Relaxed structures: MgZnHF3

Films of MgZnHF3 with (110) faces were cut to different thicknesses. Each has the bulk's composition, and bare surfaces. Indices refer to the conventional cell of the ordered crystal (Cmcm). The in-plane lattice was held at the bulk's, and all atoms relaxed.

The (110) surface of MgZnHF3 (Cmcm), 4.5 Å film, relaxed in PBEsol (GPAW):
12
Lattice="6.3335 0 0 0 4.524 0 0 0 17.1994" pbc="T T F"
F 0.026 0.827 7.06
F 3.14 0.827 7.06
Zn 1.583 1.857 7.367
H 1.583 3.388 7.49
F 4.75 3.197 8.048
Mg 0 4.205 8.6
Mg 3.167 4.205 8.6
F 1.583 0.688 9.152
H 4.75 0.497 9.709
Zn 4.75 2.028 9.833
F 3.193 3.059 10.139
F 6.307 3.059 10.139

The (110) surface of MgZnHF3 (Cmcm), 9.0 Å film, relaxed in PBEsol (GPAW):
24
Lattice="6.3335 0 0 0 4.524 0 0 0 21.7064" pbc="T T F"
F 0.115 0.754 7.053
F 3.052 0.754 7.053
Zn 1.583 1.877 7.291
H 1.583 3.377 7.56
F 4.75 3.183 7.958
Mg 3.247 4.15 8.587
Mg 6.253 4.15 8.587
F 1.583 0.596 9.337
H 4.75 0.661 9.379
F 0.068 2.837 10.045
F 3.099 2.837 10.045
Zn 4.75 1.718 10.598
Zn 1.583 1.848 11.108
F 3.235 0.729 11.662
F 6.265 0.729 11.662
H 1.583 2.905 12.327
F 4.75 2.97 12.37
Mg 0.081 3.94 13.119
Mg 3.086 3.94 13.119
F 1.583 0.383 13.748
H 4.75 0.188 14.146
Zn 4.75 1.689 14.416
F 3.282 2.812 14.654
F 6.219 2.812 14.654

The (110) surface of MgZnHF3 (Cmcm), 13.5 Å film, relaxed in PBEsol (GPAW):
36
Lattice="6.3335 0 0 0 4.524 0 0 0 26.2134" pbc="T T F"
F 0.107 0.747 7.015
F 3.06 0.747 7.015
Zn 1.583 1.862 7.245
H 1.583 3.366 7.496
F 4.75 3.192 7.907
Mg 3.241 4.133 8.545
Mg 6.26 4.133 8.545
F 1.583 0.561 9.291
H 4.75 0.594 9.458
F 0.078 2.79 9.977
F 3.088 2.79 9.977
Zn 4.75 1.678 10.646
Zn 1.583 1.901 11.053
F 0.023 0.742 11.715
F 3.144 0.742 11.715
F 4.75 3.006 12.212
H 1.583 2.978 12.292
Mg 0 3.885 13.107
Mg 3.167 3.885 13.107
H 4.75 0.268 13.921
F 1.583 0.241 14.002
F 3.189 2.504 14.498
F 6.311 2.504 14.498
Zn 4.75 1.346 15.16
Zn 1.583 1.569 15.567
F 3.245 0.457 16.237
F 6.255 0.457 16.237
H 1.583 2.652 16.755
F 4.75 2.685 16.922
Mg 0.074 3.638 17.668
Mg 3.093 3.638 17.668
F 1.583 0.055 18.307
H 4.75 4.404 18.718
Zn 4.75 1.385 18.969
F 3.274 2.499 19.199
F 6.226 2.499 19.199
